Relaxed structures: HfTi2Al4

In HfTi2Al4, one Al atom in 16 was replaced by In or Pb. All runs used one cell of 28 atoms, in which the atoms and the lattice relaxed.

HfTi2Al4 (I4/mmm), relaxed in PBEsol (our DFT code):
{"group": "I4/mmm", "cell": {"a": 6.635, "c": 5.317}, "sites": [["Al", "8h", 0.1964, 0.1964, 0.5], ["Hf", "2a", 0, 0, 0], ["Ti", "4d", 0, 0.5, 0.25]]}

HfTi2Al4 (I4/mmm), relaxed in HSE06 (our DFT code):
{"group": "I4/mmm", "cell": {"a": 6.632, "c": 5.394}, "sites": [["Al", "8h", 0.1962, 0.1962, 0.5], ["Hf", "2a", 0, 0, 0], ["Ti", "4d", 0, 0.5, 0.25]]}

HfTi2Al4 (I4/mmm), relaxed in HISS+SOC (our DFT code):
{"group": "I4/mmm", "cell": {"a": 6.606, "c": 5.394}, "sites": [["Al", "8h", 0.1961, 0.1961, 0.5], ["Hf", "2a", 0, 0, 0], ["Ti", "4d", 0, 0.5, 0.25]]}

HfTi2Al4 (I4/mmm), relaxed in rev-vdW-DF2 (CP2K):
{"group": "I4/mmm", "cell": {"a": 6.673, "c": 5.356}, "sites": [["Al", "8h", 0.1961, 0.1961, 0.5], ["Hf", "2a", 0, 0, 0], ["Ti", "4d", 0, 0.5, 0.25]]}

In substituting for Al in HfTi2Al4 (I4/mmm), 1 in 16, relaxed in r2SCAN (our DFT code):
{"group": "Imm2", "cell": {"a": 9.464, "b": 10.758, "c": 9.436}, "sites": [["Al", "2a", 0, 0, 0.3097], ["Al", "2b", 0, 0.5, 0.3064], ["Al", "2b", 0, 0.5, 0.6954], ["Al", "4c", 0.1964, 0.5, 0.4994], ["Al", "4c", 0.2031, 0, 0.4977], ["Al", "4d", 0, 0.2471, 0.1937], ["Al", "4d", 0, 0.2548, 0.8044], ["Al", "8e", 0.196, 0.2503, 0.9996], ["Hf", "2a", 0, 0, 0.0089], ["Hf", "2b", 0, 0.5, 0.0019], ["Hf", "4d", 0, 0.2539, 0.4972], ["In", "2a", 0, 0, 0.695], ["Ti", "8e", 0.2442, 0.373, 0.2511], ["Ti", "8e", 0.2489, 0.1247, 0.2488]]}

In substituting for Al in HfTi2Al4 (I4/mmm), 1 in 16, relaxed in PBEsol (our DFT code):
{"group": "Imm2", "cell": {"a": 9.433, "b": 10.681, "c": 9.405}, "sites": [["Al", "2a", 0, 0, 0.3088], ["Al", "2b", 0, 0.5, 0.3055], ["Al", "2b", 0, 0.5, 0.6963], ["Al", "4c", 0.1971, 0.5, 0.4995], ["Al", "4c", 0.2035, 0, 0.4978], ["Al", "4d", 0, 0.247, 0.1946], ["Al", "4d", 0, 0.2545, 0.8037], ["Al", "8e", 0.1968, 0.2501, 0.9996], ["Hf", "2a", 0, 0, 0.0085], ["Hf", "2b", 0, 0.5, 0.0021], ["Hf", "4d", 0, 0.2536, 0.4974], ["In", "2a", 0, 0, 0.6953], ["Ti", "8e", 0.2444, 0.373, 0.2509], ["Ti", "8e", 0.249, 0.1247, 0.249]]}

In substituting for Al in HfTi2Al4 (I4/mmm), 1 in 16, relaxed in HSE06 (our DFT code):
{"group": "Imm2", "cell": {"a": 9.433, "b": 10.831, "c": 9.406}, "sites": [["Al", "2a", 0, 0, 0.3095], ["Al", "2b", 0, 0.5, 0.3063], ["Al", "2b", 0, 0.5, 0.6959], ["Al", "4c", 0.1969, 0.5, 0.4994], ["Al", "4c", 0.2037, 0, 0.4977], ["Al", "4d", 0, 0.2466, 0.1941], ["Al", "4d", 0, 0.2544, 0.8034], ["Al", "8e", 0.1965, 0.2506, 0.9995], ["Hf", "2a", 0, 0, 0.0094], ["Hf", "2b", 0, 0.5, 0.0018], ["Hf", "4d", 0, 0.2543, 0.497], ["In", "2a", 0, 0, 0.6953], ["Ti", "8e", 0.2435, 0.3729, 0.2514], ["Ti", "8e", 0.2488, 0.1246, 0.2487]]}

In substituting for Al in HfTi2Al4 (I4/mmm), 1 in 16, relaxed in HISS+SOC (our DFT code):
{"group": "Imm2", "cell": {"a": 9.396, "b": 10.825, "c": 9.369}, "sites": [["Al", "2a", 0, 0, 0.309], ["Al", "2b", 0, 0.5, 0.3066], ["Al", "2b", 0, 0.5, 0.6959], ["Al", "4c", 0.1967, 0.5, 0.4996], ["Al", "4c", 0.2035, 0, 0.4976], ["Al", "4d", 0, 0.2466, 0.1941], ["Al", "4d", 0, 0.254, 0.8036], ["Al", "8e", 0.1963, 0.2505, 0.9995], ["Hf", "2a", 0, 0, 0.0085], ["Hf", "2b", 0, 0.5, 0.0018], ["Hf", "4d", 0, 0.2542, 0.4972], ["In", "2a", 0, 0, 0.6944], ["Ti", "8e", 0.2437, 0.3732, 0.2514], ["Ti", "8e", 0.2489, 0.1247, 0.2489]]}

In substituting for Al in HfTi2Al4 (I4/mmm), 1 in 16, relaxed in rev-vdW-DF2 (CP2K):
{"group": "Imm2", "cell": {"a": 9.493, "b": 10.765, "c": 9.462}, "sites": [["Al", "2a", 0, 0, 0.3098], ["Al", "2b", 0, 0.5, 0.306], ["Al", "2b", 0, 0.5, 0.6958], ["Al", "4c", 0.197, 0.5, 0.4994], ["Al", "4c", 0.2039, 0, 0.4975], ["Al", "4d", 0, 0.2465, 0.1941], ["Al", "4d", 0, 0.2553, 0.8039], ["Al", "8e", 0.1966, 0.2502, 0.9994], ["Hf", "2a", 0, 0, 0.0097], ["Hf", "2b", 0, 0.5, 0.0021], ["Hf", "4d", 0, 0.254, 0.4975], ["In", "2a", 0, 0, 0.6959], ["Ti", "8e", 0.2439, 0.3728, 0.2508], ["Ti", "8e", 0.2489, 0.1247, 0.2488]]}

Pb substituting for Al in HfTi2Al4 (I4/mmm), 1 in 16, relaxed in r2SCAN (our DFT code):
{"group": "Imm2", "cell": {"a": 9.483, "b": 10.765, "c": 9.454}, "sites": [["Al", "2a", 0, 0, 0.3103], ["Al", "2b", 0, 0.5, 0.3063], ["Al", "2b", 0, 0.5, 0.695], ["Al", "4c", 0.196, 0.5, 0.4992], ["Al", "4c", 0.2063, 0, 0.4949], ["Al", "4d", 0, 0.248, 0.1938], ["Al", "4d", 0, 0.2616, 0.806], ["Al", "8e", 0.1962, 0.2501, 0.9994], ["Hf", "2a", 0, 0, 0.0121], ["Hf", "2b", 0, 0.5, 0.0028], ["Hf", "4d", 0, 0.255, 0.4972], ["Pb", "2a", 0, 0, 0.6965], ["Ti", "8e", 0.2444, 0.3725, 0.251], ["Ti", "8e", 0.2477, 0.1248, 0.2483]]}

Pb substituting for Al in HfTi2Al4 (I4/mmm), 1 in 16, relaxed in PBEsol (our DFT code):
{"group": "Imm2", "cell": {"a": 9.451, "b": 10.697, "c": 9.42}, "sites": [["Al", "2a", 0, 0, 0.3099], ["Al", "2b", 0, 0.5, 0.3054], ["Al", "2b", 0, 0.5, 0.6958], ["Al", "4c", 0.1969, 0.5, 0.4991], ["Al", "4c", 0.2071, 0, 0.495], ["Al", "4d", 0, 0.2476, 0.1946], ["Al", "4d", 0, 0.261, 0.8053], ["Al", "8e", 0.1971, 0.2497, 0.9994], ["Hf", "2a", 0, 0, 0.012], ["Hf", "2b", 0, 0.5, 0.0029], ["Hf", "4d", 0, 0.2548, 0.4974], ["Pb", "2a", 0, 0, 0.697], ["Ti", "8e", 0.2444, 0.3724, 0.2506], ["Ti", "8e", 0.248, 0.1248, 0.2485]]}

Pb substituting for Al in HfTi2Al4 (I4/mmm), 1 in 16, relaxed in HSE06 (our DFT code):
{"group": "Imm2", "cell": {"a": 9.448, "b": 10.844, "c": 9.419}, "sites": [["Al", "2a", 0, 0, 0.3093], ["Al", "2b", 0, 0.5, 0.3067], ["Al", "2b", 0, 0.5, 0.6965], ["Al", "4c", 0.1966, 0.5, 0.4995], ["Al", "4c", 0.2068, 0, 0.4944], ["Al", "4d", 0, 0.2479, 0.1944], ["Al", "4d", 0, 0.2609, 0.805], ["Al", "8e", 0.1968, 0.2503, 0.9994], ["Hf", "2a", 0, 0, 0.011], ["Hf", "2b", 0, 0.5, 0.0036], ["Hf", "4d", 0, 0.2547, 0.4972], ["Pb", "2a", 0, 0, 0.6957], ["Ti", "8e", 0.244, 0.3727, 0.2513], ["Ti", "8e", 0.2475, 0.125, 0.2484]]}

Pb substituting for Al in HfTi2Al4 (I4/mmm), 1 in 16, relaxed in HISS+SOC (our DFT code):
{"group": "Imm2", "cell": {"a": 9.406, "b": 10.834, "c": 9.381}, "sites": [["Al", "2a", 0, 0, 0.3078], ["Al", "2b", 0, 0.5, 0.3076], ["Al", "2b", 0, 0.5, 0.697], ["Al", "4c", 0.1965, 0.5, 0.5], ["Al", "4c", 0.2064, 0, 0.494], ["Al", "4d", 0, 0.2482, 0.1944], ["Al", "4d", 0, 0.2604, 0.8053], ["Al", "8e", 0.1966, 0.2502, 0.9995], ["Hf", "2a", 0, 0, 0.0087], ["Hf", "2b", 0, 0.5, 0.0043], ["Hf", "4d", 0, 0.2545, 0.4973], ["Pb", "2a", 0, 0, 0.6939], ["Ti", "8e", 0.2443, 0.3732, 0.2514], ["Ti", "8e", 0.2475, 0.1253, 0.2487]]}

Pb substituting for Al in HfTi2Al4 (I4/mmm), 1 in 16, relaxed in rev-vdW-DF2 (CP2K):
{"group": "Imm2", "cell": {"a": 9.513, "b": 10.789, "c": 9.48}, "sites": [["Al", "2a", 0, 0, 0.3115], ["Al", "2b", 0, 0.5, 0.3057], ["Al", "2b", 0, 0.5, 0.695], ["Al", "4c", 0.1967, 0.5, 0.4989], ["Al", "4c", 0.2074, 0, 0.495], ["Al", "4d", 0, 0.2469, 0.194], ["Al", "4d", 0, 0.2628, 0.8051], ["Al", "8e", 0.1969, 0.2501, 0.9992], ["Hf", "2a", 0, 0, 0.0149], ["Hf", "2b", 0, 0.5, 0.0027], ["Hf", "4d", 0, 0.2557, 0.4968], ["Pb", "2a", 0, 0, 0.6989], ["Ti", "8e", 0.2434, 0.3718, 0.2507], ["Ti", "8e", 0.2476, 0.1247, 0.2481]]}
